Cs2Li2HfSe4 (C222)

The starting structure is a calculated one, made by putting other elements into a structure from the Materials Project or the Crystallography Open Database and relaxing it with the learned potential PET-OMat.

Method
The geometry is from r2SCAN (our DFT code, 500 eV cutoff) under symmetry constraints. Single-point runs followed with G0W0@PBE (ABINIT). Values from PBEsol (our DFT code) follow a separate relaxation.

Computing times, on virtual CPUs of a shared AMD EPYC server
Method | k-points | One run
r2SCAN (our DFT code) | 5×5×4 | 92 s on 1 CPU
PBEsol (our DFT code) | 5×5×4 | 65 s on 1 CPU
r2SCAN+rVV10+SOC (our DFT code) | 5×5×4 | 1.7 min on 8 CPUs
HSE06 (our DFT code) | 3×3×2 | 59 s on 1 CPU
B3LYP+SOC (our DFT code) | 3×3×2 | 3.5 min on 4 CPUs
G0W0@PBE (ABINIT) | 2×2×2 | not given
evGW0@r2SCAN (VASP) | 2×2×2 | not given
G0W0+BSE (VASP) | 4×4×4 | not given
One run is the wall time to compute the 9-atom cell from scratch, at fixed geometry with those k-points, plus any analysis of its bands, orbitals and charges, which differs between methods. The time of a method with +BSE in its name includes its semilocal bands and screening, but not the run whose gap it borrows.

The G0W0@PBE gap is rough, as its k-mesh is coarse.

Structure
The crystal is orthorhombic (C222). Its primitive cell in extended XYZ format, in Å:
9
Lattice="3.184 -7.1538 0 3.184 7.1538 0 0 0 6.3509" pbc="T T T"
Li 0 0 0
Li 3.184 0 3.175
Se 4.659 -1.383 4.884
Se 1.709 1.383 4.884
Se 4.659 1.383 1.467
Se 1.709 -1.383 1.467
Cs 1.592 3.577 1.7
Cs 1.592 -3.577 4.651
Hf 3.184 0 0

Properties
Property | r2SCAN | G0W0@PBE | PBEsol
Band gap (eV) | 3.05 | 4.15 | 2.50
Formation energy (eV/atom) | −1.551 | n/a | −1.320
Volume per atom (Å³) | 32.15 | n/a | 30.67
Mean static permittivity | 8.0 | n/a | 8.9
Bulk modulus (GPa) | n/a | n/a | 17
Harmonic-mean electron mass (m_e) | 0.972 | n/a | 0.881

In r2SCAN the gap is indirect; the valence edge is mainly Se p; the conduction edge is mainly Hf d and Cs d. The self-consistent evGW0@r2SCAN in the program VASP gives a band gap of 4.51 eV. Excitons were added by the Bethe-Salpeter equation (G0W0+BSE, in VASP), on r2SCAN bands moved rigidly to the gap of G0W0@PBE. In tests, such excitons' binding energies lay 10 to 90% above those of published calculations. The ions are held still. In a polar crystal their screening weakens the real binding, at times severalfold if it is well under 1 eV. The equation's k-mesh and limited bands can put its refractive index 5% off, or 10% near the absorption edge. Too narrow a borrowed gap puts the excitons too low by as much, and an index too high. In G0W0+BSE, the lowest direct exciton's binding energy is 0.96 eV, the lowest bright exciton's energy is 3.72 eV and the mean refractive index at 589 nm is 2.12. The binding energy counts from the smallest direct gap, and that exciton is dark or weak.

Stability
At 0 K, r2SCAN finds no imaginary vibration at the zone centre.